Relaxed structures: In2GaAl4P7

One point defect at a time was put into In2GaAl4P7: Ga-on-P antisite (next to 4 Al); In vacancy; Al-on-In antisite. The perfect cell has 28 atoms. Its lattice was held, and the atoms relaxed.

In2GaAl4P7 (Imm2), relaxed in r2SCAN:
{"group": "Imm2", "cell": {"a": 3.95, "b": 27.672, "c": 5.6}, "sites": [["Al", "4d", 0, 0.2167, 0.997], ["Al", "4d", 0, 0.3543, 0.9997], ["Ga", "2b", 0, 0.5, 0.003], ["In", "4d", 0, 0.0742, 0.0008], ["P", "2a", 0, 0, 0.7364], ["P", "4d", 0, 0.1491, 0.7376], ["P", "4d", 0, 0.2857, 0.7407], ["P", "4d", 0, 0.4274, 0.7796]]}

In2GaAl4P7 (Imm2), relaxed in PBEsol:
{"group": "Imm2", "cell": {"a": 3.942, "b": 27.593, "c": 5.583}, "sites": [["Al", "4d", 0, 0.2168, 0.0026], ["Al", "4d", 0, 0.3544, 0.0002], ["Ga", "2b", 0, 0.5, 0.9969], ["In", "4d", 0, 0.0741, 0.9993], ["P", "2a", 0, 0, 0.2635], ["P", "4d", 0, 0.1491, 0.2621], ["P", "4d", 0, 0.2858, 0.2594], ["P", "4d", 0, 0.4275, 0.2211]]}

A neutral Ga-on-P antisite (next to 4 Al) in In2GaAl4P7 (Imm2), 28-atom cell, spin-polarized, relaxed in r2SCAN:
28
Lattice="3.9498 0 -5.6005 3.9498 0 5.6005 -1.9749 -13.8358 -2.8002" pbc="T T T"
Al 3.878 -6.011 -5.682
Ga 3.948 -13.805 -5.572
Al 3.95 -9.805 -5.594
In 3.96 -2.044 -5.582
P 1.972 -13.833 -4.271
P 1.974 -9.717 -4.275
P 1.975 -5.932 -4.254
In 1.974 -11.784 -2.793
In 5.926 -11.79 -2.79
Al 1.975 -7.844 -2.836
Al 1.974 -4.03 -2.816
Ga 1.976 -0.003 -2.781
Al 5.927 -7.924 -2.747
Al 5.923 -3.945 -2.727
P 0.012 -7.939 -1.461
P 3.94 -7.948 -1.463
P 0.014 -4.105 -1.466
P 3.934 -4.108 -1.464
P 0.001 -11.814 -1.234
P 3.95 -11.836 -1.236
Al 4.021 -6.019 -0.083
Al 3.95 -9.82 0.002
In 3.939 -2.045 0.018
P 1.977 -13.834 1.326
P 1.977 -9.718 1.322
Ga 1.975 -5.908 1.309
P 1.974 -1.97 1.583
P 5.924 -2.005 1.561

A neutral Ga-on-P antisite (next to 4 Al) in In2GaAl4P7 (Imm2), 28-atom cell, spin-polarized, relaxed in PBEsol (doubtful):
28
Lattice="3.9419 0 -5.5828 3.9419 0 5.5828 -1.9709 -13.7965 -2.7914" pbc="T T T"
Al 3.874 -6.007 -5.676
Al 3.94 -9.775 -5.575
In 3.957 -2.043 -5.555
Ga 3.94 -13.737 -5.543
P 1.966 -13.792 -4.251
P 1.968 -9.695 -4.261
P 1.97 -5.915 -4.233
In 1.968 -11.751 -2.78
In 5.917 -11.777 -2.78
Al 5.912 -7.911 -2.787
Al 1.97 -7.829 -2.822
Al 1.97 -4.01 -2.798
Ga 1.972 -0.007 -2.766
Al 5.908 -3.896 -2.735
P 0.004 -7.922 -1.469
P 3.939 -7.945 -1.472
P 0.013 -4.092 -1.453
P 3.926 -4.087 -1.45
P -0.001 -11.769 -1.233
P 3.943 -11.817 -1.239
Al 4.013 -6.018 -0.105
Al 3.943 -9.809 -0.002
In 3.925 -2.035 0.029
P 1.974 -9.73 1.313
Ga 1.982 -5.855 1.352
P 5.913 -1.998 1.555
P 1.969 -1.918 1.586
P 3.944 -0.012 4.116

A neutral In vacancy in In2GaAl4P7 (Imm2), 28-atom cell, spin-polarized, relaxed in r2SCAN:
27
Lattice="3.9498 0 -5.6005 3.9498 0 5.6005 -1.9749 -13.8358 -2.8002" pbc="T T T"
Al 3.95 -9.816 -5.588
In 3.952 -2.018 -5.544
P 1.975 -9.768 -4.227
P 1.975 -5.908 -4.236
In 1.974 -11.971 -2.85
In 5.925 -11.782 -2.768
Al 1.97 -7.847 -2.808
Al 1.922 -3.933 -2.849
Ga 1.981 -0.072 -2.766
Ga 5.919 -0.077 -2.767
P 3.951 -4.072 -1.563
P -0.001 -4.083 -1.453
P -0.003 -7.899 -1.429
P 3.951 -7.86 -1.433
P 3.95 -0.308 -1.385
P 0.01 -11.861 -1.199
P 3.939 -11.847 -1.2
Al 3.948 -9.795 0.013
Al -0.001 -5.965 -0.015
Al 3.949 -5.91 -0.011
P 1.975 -13.821 1.341
P 1.974 -9.694 1.358
P 1.972 -5.881 1.361
P 5.744 -1.954 1.434
P 2.162 -1.95 1.43
Al 1.978 -7.804 2.794
Al 2.028 -3.918 2.751

A neutral In vacancy in In2GaAl4P7 (Imm2), 28-atom cell, spin-polarized, relaxed in PBEsol:
27
Lattice="3.9419 0 -5.5828 3.9419 0 5.5828 -1.9709 -13.7965 -2.7914" pbc="T T T"
Al 3.941 -9.806 -5.577
In 3.948 -2.031 -5.497
P 1.97 -9.794 -4.206
P 1.968 -5.883 -4.222
In 1.968 -12.018 -2.837
In 5.912 -11.758 -2.769
Al 1.966 -7.835 -2.806
Al 1.95 -3.906 -2.821
Ga 1.976 -0.104 -2.763
Ga 5.904 -0.121 -2.761
P 0 -4.069 -1.452
P 3.944 -3.804 -1.468
P -0.003 -7.885 -1.425
P 3.943 -7.79 -1.423
P 3.938 -0.45 -1.38
P 0.005 -11.866 -1.197
P 3.931 -11.831 -1.198
Al 3.941 -9.752 0.002
Al -0.001 -5.946 -0.009
Al 3.942 -5.78 -0.041
P 1.969 -9.669 1.354
P 1.972 -5.839 1.356
P 2.239 -1.956 1.375
P 5.661 -1.962 1.384
Al 1.974 -7.764 2.78
Al 1.995 -3.883 2.76
P 3.94 -0.009 4.134

A neutral Al-on-In antisite in In2GaAl4P7 (Imm2), 28-atom cell, relaxed in r2SCAN:
28
Lattice="3.9498 0 -5.6005 3.9498 0 5.6005 -1.9749 -13.8358 -2.8002" pbc="T T T"
Al 3.948 -9.818 -5.598
In 3.95 -2.055 -5.594
P 1.977 -9.745 -4.248
P 1.981 -5.921 -4.237
In 1.975 -11.859 -2.797
In 5.924 -11.787 -2.795
Al 1.976 -7.848 -2.808
Al 1.975 -3.996 -2.807
Ga 1.973 -0.037 -2.789
Ga 5.926 -0.044 -2.789
P -0.001 -4.125 -1.477
P -0.002 -7.913 -1.443
P 3.952 -7.87 -1.433
P 3.95 -3.981 -1.418
P 3.95 -0.136 -1.44
P -0.005 -11.853 -1.225
P 3.954 -11.837 -1.222
Al 3.952 -9.795 0.005
Al 0 -5.993 -0.014
Al 3.95 -5.93 -0.014
Al 3.95 -2.041 0.003
P 1.973 -9.704 1.337
P 1.969 -5.906 1.36
P 2.072 -2.009 1.466
P 5.828 -2.008 1.468
Al 1.974 -7.826 2.79
Al 1.975 -3.99 2.794
P 3.949 -0.006 4.122

A neutral Al-on-In antisite in In2GaAl4P7 (Imm2), 28-atom cell, relaxed in PBEsol:
28
Lattice="3.9419 0 -5.5828 3.9419 0 5.5828 -1.9709 -13.7965 -2.7914" pbc="T T T"
Al 3.94 -9.794 -5.579
In 3.942 -2.05 -5.579
P 1.973 -9.721 -4.234
P 1.979 -5.902 -4.222
In 1.971 -11.825 -2.788
In 5.912 -11.752 -2.787
Al 1.972 -7.825 -2.8
Al 1.97 -3.981 -2.798
Ga 1.969 -0.036 -2.778
Ga 5.915 -0.044 -2.778
P -0.001 -4.115 -1.47
P -0.002 -7.894 -1.439
P 3.944 -7.847 -1.429
P 3.942 -3.972 -1.415
P 3.942 -0.133 -1.435
P -0.006 -11.823 -1.223
P 3.947 -11.806 -1.22
Al 3.944 -9.768 0.005
Al 0 -5.98 -0.014
Al 3.942 -5.913 -0.011
Al 3.942 -2.035 0.001
P 1.969 -9.676 1.334
P 1.963 -5.886 1.356
P 2.066 -1.999 1.459
P 5.819 -1.998 1.46
Al 1.97 -7.802 2.781
Al 1.971 -3.975 2.785
P 3.941 -0.005 4.113
